Relaxed structures: InGa4PSb4

Films of InGa4PSb4 with (11-20) faces were cut to different thicknesses. Each has the bulk's composition, and bare surfaces. Indices refer to the conventional cell of the ordered crystal (R3m). The in-plane lattice was held at the bulk's, and all atoms relaxed.

The (11-20) surface of InGa4PSb4 (R3m), 4.3 Å film, relaxed in r2SCAN:
20
Lattice="17.8198 -0.001 0 -1.0398 7.3842 0 0 0 15.1445" pbc="T T F"
Sb 0.279 5.98 5.96
Sb 11.698 0.327 6.22
Sb 4.338 1.69 6.183
Sb 7.48 4.716 6.185
P 14.769 3.043 6.726
Ga 6.642 2.443 7.25
Ga 9.795 5.434 7.24
Ga 2.503 6.75 7.176
Ga 14.01 0.919 7.344
In 17.1 3.769 7.39
In 17.62 0.077 7.757
Ga 13.49 4.611 7.801
Ga 10.315 1.742 7.902
Ga 6.123 6.135 7.894
Ga 3.022 3.058 7.97
P 14.249 6.735 8.419
Sb 11.177 4.019 8.923
Sb 8 1.024 8.958
Sb 3.82 5.382 8.963
Sb 0.799 2.288 9.187

The (11-20) surface of InGa4PSb4 (R3m), 4.3 Å film, relaxed in PBEsol:
20
Lattice="17.7579 0.0012 0 -1.0352 7.3522 0 0 0 15.1445" pbc="T T F"
Sb 0.274 5.966 5.968
Sb 11.664 0.315 6.206
Sb 4.332 1.671 6.177
Sb 7.464 4.689 6.178
P 14.716 3.037 6.691
Ga 2.488 6.722 7.198
Ga 13.962 0.92 7.347
Ga 6.617 2.436 7.267
Ga 9.764 5.408 7.255
In 17.03 3.765 7.388
In 17.547 0.089 7.759
Ga 13.444 4.596 7.798
Ga 10.282 1.732 7.887
Ga 3.006 3.046 7.948
Ga 6.099 6.112 7.877
P 14.198 6.713 8.455
Sb 11.145 3.991 8.937
Sb 7.982 1.012 8.964
Sb 3.815 5.347 8.968
Sb 0.792 2.29 9.18

The (11-20) surface of InGa4PSb4 (R3m), 6.4 Å film, relaxed in r2SCAN:
30
Lattice="17.8198 -0.001 0 -1.0398 7.3842 0 0 0 17.2881" pbc="T T F"
Sb -0.051 6.376 6.025
Sb 11.65 0.424 6.222
Sb 4.218 1.87 6.214
Sb 7.331 4.867 6.217
P 14.537 3.184 6.588
In 16.98 3.81 6.796
Ga 6.716 2.395 6.894
Ga 9.838 5.378 6.891
Ga 2.429 6.798 6.855
Ga 14.096 0.913 7.102
Sb 8.093 0.953 8.644
Ga 10.777 1.269 8.645
Sb 0.756 2.433 8.644
Ga 3.42 2.72 8.645
Sb 11.18 3.926 8.643
Ga 13.841 4.256 8.643
Sb 3.798 5.382 8.645
Ga 6.488 5.707 8.645
P 14.183 6.813 8.644
In 16.782 7.108 8.644
Ga 14.096 0.913 10.186
Ga 6.714 2.396 10.392
Ga 9.84 5.377 10.398
Ga 2.428 6.798 10.434
In 16.979 3.81 10.492
P 14.536 3.184 10.699
Sb 11.65 0.424 11.067
Sb 4.217 1.87 11.076
Sb 7.334 4.866 11.072
Sb -0.052 6.376 11.263

The (11-20) surface of InGa4PSb4 (R3m), 6.4 Å film, relaxed in PBEsol:
30
Lattice="17.7579 0.0012 0 -1.0352 7.3522 0 0 0 17.2881" pbc="T T F"
Sb -0.059 6.366 6.038
Sb 11.608 0.431 6.219
Sb 4.203 1.867 6.216
Sb 7.3 4.853 6.219
P 14.476 3.18 6.58
In 16.914 3.811 6.826
Ga 6.693 2.389 6.923
Ga 9.799 5.362 6.915
Ga 2.412 6.775 6.884
Ga 14.044 0.915 7.121
Sb 8.082 0.935 8.645
Ga 10.767 1.236 8.644
Sb 0.76 2.416 8.645
Ga 3.429 2.682 8.645
Sb 11.15 3.899 8.643
Ga 13.812 4.235 8.642
Sb 3.788 5.346 8.646
Ga 6.478 5.656 8.646
P 14.133 6.773 8.642
In 16.721 7.064 8.644
Ga 14.044 0.914 10.165
Ga 6.693 2.389 10.368
Ga 9.8 5.362 10.373
Ga 2.411 6.775 10.407
In 16.912 3.811 10.462
P 14.475 3.18 10.705
Sb 11.609 0.43 11.069
Sb 4.203 1.868 11.075
Sb 7.302 4.853 11.071
Sb -0.061 6.367 11.25

The (11-20) surface of InGa4PSb4 (R3m), 8.6 Å film, relaxed in r2SCAN:
40
Lattice="17.8198 -0.001 0 -1.0398 7.3842 0 0 0 19.4317" pbc="T T F"
Sb -0.01 6.315 5.851
Sb 11.653 0.442 6.215
Sb 4.165 1.895 6.167
Sb 7.389 4.864 6.164
P 14.532 3.189 6.744
In 16.963 3.876 6.927
Ga 2.386 6.838 6.883
Ga 6.623 2.465 6.96
Ga 9.84 5.433 6.993
Ga 14.019 0.934 7.293
In 16.719 7.181 8.346
Ga 10.609 1.385 8.491
Ga 3.305 2.817 8.526
Ga 6.429 5.803 8.478
Sb 7.971 1.029 8.695
Sb 0.681 2.459 8.74
Sb 11.152 3.983 8.739
Ga 13.811 4.33 8.7
Sb 3.78 5.439 8.651
P 14.172 6.848 8.716
Sb 11.672 0.291 10.693
Ga 14.331 0.638 10.732
P 14.692 3.156 10.716
Sb 7.451 4.721 10.737
Sb 0.161 6.151 10.692
Sb 4.3 1.747 10.781
Ga 10.09 5.077 10.941
Ga 2.785 6.509 10.906
Ga 6.949 2.111 10.954
In 17.239 3.489 11.086
Ga 13.499 4.626 12.139
Ga 10.36 1.741 12.439
In 17.483 0.183 12.505
Ga 2.906 3.146 12.549
Ga 6.103 6.157 12.472
P 14.012 6.881 12.688
Sb 11.133 4.134 13.217
Sb 7.909 1.172 13.268
Sb 3.645 5.587 13.265
Sb 0.51 2.623 13.581

The (11-20) surface of InGa4PSb4 (R3m), 8.6 Å film, relaxed in PBEsol:
40
Lattice="17.7579 0.0012 0 -1.0352 7.3522 0 0 0 19.4317" pbc="T T F"
Sb -0.007 6.281 5.855
Sb 11.613 0.449 6.213
Sb 4.141 1.888 6.169
Sb 7.37 4.848 6.165
P 14.475 3.181 6.753
Ga 2.37 6.811 6.912
Ga 6.587 2.465 6.985
In 16.9 3.871 6.975
Ga 9.806 5.42 7.023
Ga 13.962 0.933 7.325
In 16.661 7.151 8.331
Ga 10.572 1.376 8.484
Ga 3.3 2.797 8.526
Ga 6.414 5.772 8.472
Sb 7.942 1.024 8.707
Ga 13.774 4.316 8.717
Sb 3.773 5.41 8.663
P 14.131 6.809 8.725
Sb 0.682 2.444 8.77
Sb 11.121 3.965 8.759
Sb 11.639 0.289 10.673
Ga 14.292 0.639 10.715
P 14.649 3.133 10.707
Sb 7.424 4.7 10.725
Sb 0.165 6.12 10.662
Sb 4.291 1.734 10.769
Ga 10.054 5.053 10.948
Ga 2.783 6.473 10.906
Ga 6.932 2.096 10.959
In 17.178 3.475 11.101
Ga 13.444 4.61 12.107
Ga 10.324 1.744 12.408
Ga 6.07 6.141 12.446
In 17.418 0.195 12.457
Ga 2.887 3.135 12.52
P 13.958 6.857 12.679
Sb 11.095 4.125 13.218
Sb 7.888 1.172 13.267
Sb 3.623 5.565 13.264
Sb 0.51 2.605 13.578
